Relaxed structures: RbBr

In RbBr, every Rb atom was replaced by K or Cs. Each began in the structure of RbBr, and the atoms and the lattice relaxed within its symmetry.

CsBr (Fm-3m), held on the lattice of RbBr, relaxed in PBEsol (Quantum ESPRESSO):
{"group": "Fm-3m", "cell": {"a": 6.844}, "sites": [["Br", "4b", 0, 0, 0.5], ["Cs", "4a", 0, 0, 0]]}
